Computed properties of Al4InP3Sb2 (Cm)

This crystal was built from In5P3Sb2 (Cm; itself made from InP by substitution) by replacing 80% of the In by Al in an ordered pattern.

Structure relaxed by r2SCAN in the program VASP. Also run on that structure: the hybrid HSE06 (VASP). Relaxed separately: PBEsol (VASP).

Computing times, on virtual CPUs of a shared server
Method | k-points | One run
r2SCAN (VASP) | 6×6×6 | not given
r2SCAN (GPAW) | 6×6×6 | 22 min on 8 CPUs
PBEsol (VASP) | 6×6×6 | not given
HSE06 (VASP) | 3×3×3 | not given
One run is the wall time to compute the 10-atom cell from scratch, at fixed geometry with those k-points, plus any analysis of its bands, orbitals and charges, which differs between methods.

The HSE06 k-mesh misses a band edge, which was reached by a step of 0.17 eV along the r2SCAN bands. The formation energy's elemental references include orthorhombic P.

Property | r2SCAN | HSE06 | PBEsol
Band gap (eV) | 1.22 | 1.65 | 0.84
Formation energy (eV/atom) | −0.439 | n/a | −0.283
Volume per atom (Å³) | 24.83 | n/a | 24.67
Harmonic-mean electron mass (m_e) | 0.372 | n/a | 0.364

In r2SCAN the gap is indirect; the valence edge is mainly Sb p.

At 0 K, the machine-learned potential PET-MAD-S 1.6 finds no imaginary vibration in a supercell of 80 atoms. Its r2SCAN energy of mixing from In5P3Sb2 and Al5P3Sb2 in the Cm structure is +12 meV/atom.

data_Al4InP3Sb2
_symmetry_space_group_name_H-M 'Cm'
_symmetry_Int_Tables_number 8
_cell_length_a 13.685
_cell_length_b 4.124
_cell_length_c 10.113
_cell_angle_alpha 90
_cell_angle_beta 119.55
_cell_angle_gamma 90
loop_
_atom_site_label
_atom_site_fract_x
_atom_site_fract_y
_atom_site_fract_z
P1 0.5858 0 0.1459
P2 0.4008 0 0.3483
P3 0.8056 0 0.9525
Al1 0.9968 0 0.015
Al2 0.406 0 0.5849
In1 0.7916 0 0.1982
Al3 0.2199 0 0.82
Al4 0.5849 0 0.3806
Sb1 0.1998 0 0.5446
Sb2 0.009 0 0.7599

In has 4 P at 2.56 to 2.60 Å.